SnTi3C2Se2 (P3m1)

This crystal was built from HfTi3C2Se2 (P3m1) by replacing Hf by Sn.

How was it computed?
r2SCAN: meta-GGA DFT (VASP), gave the structure
PBEsol: plane-wave DFT (GPAW), relaxed for itself
RPA@r2SCAN: random-phase approximation (VASP), at the r2SCAN geometry

Computing times, on virtual CPUs of a shared AMD EPYC server
Method | k-points | One run
r2SCAN (VASP) | 14×14×4 | not given
r2SCAN (GPAW) | 14×14×4 | 4.2 min on 8 CPUs
PBEsol (GPAW) | 14×14×4 | 2.9 min on 4 CPUs
LAK (VASP) | 14×14×4 | not given
MS-PBEl (VASP) | 14×14×4 | not given
HSE06 (VASP) | 8×8×2 | not given
HSE12s (VASP) | 8×8×2 | not given
RPA@r2SCAN (VASP) | n/a | not given
One run is the wall time to compute the 8-atom cell from scratch, at fixed geometry with those k-points, plus any analysis of its bands, orbitals and charges, which differs between methods. The RPA's time for a cell covers about twenty starts of its program, on the primitive cell and several k-meshes, which count as one run.

The formation energy's elemental references include diamond-cubic C. The RPA's numerical error is about 5 meV per atom in a crystal with a clear gap and 15 in one without, or at times three times that, so it doesn't resolve smaller differences. The density of states is a broadened average over interpolated bands, and can be 20% or more from the value at the Fermi level itself.

Where are the atoms?
The crystal is trigonal (P3m1). Its primitive cell in JSON:
{"lattice_angstrom": [[3.3181, 0.0, 0.0], [-1.659, 2.8735, 0.0], [0.0, 0.0, 13.1149]], "species": ["C", "C", "Ti", "Ti", "Ti", "Se", "Se", "Sn"], "fractional": [[0.6667, 0.3333, 0.4265], [0.6667, 0.3333, 0.8555], [0.0, 0.0, 0.3371], [0.3333, 0.6667, 0.5087], [0.3333, 0.6667, 0.7884], [0.0, 0.0, 0.6464], [0.3333, 0.6667, 0.21], [0.0, 0.0, 0.9787]]}

What does the calculation predict?
Method | Formation energy (eV/atom) | Volume per atom (Å³) | Density of states at E_F (states/eV per atom)
r2SCAN | −0.743 | 15.63 | 0.37
PBEsol | −0.688 | 14.82 | 0.39
RPA@r2SCAN | −0.686 | n/a | n/a

It has no band gap in r2SCAN, and the states at the Fermi level are mainly Ti d.

What is known of its stability?
At 0 K, the machine-learned potential PET-OMat-S finds almost no stiffness against one strain.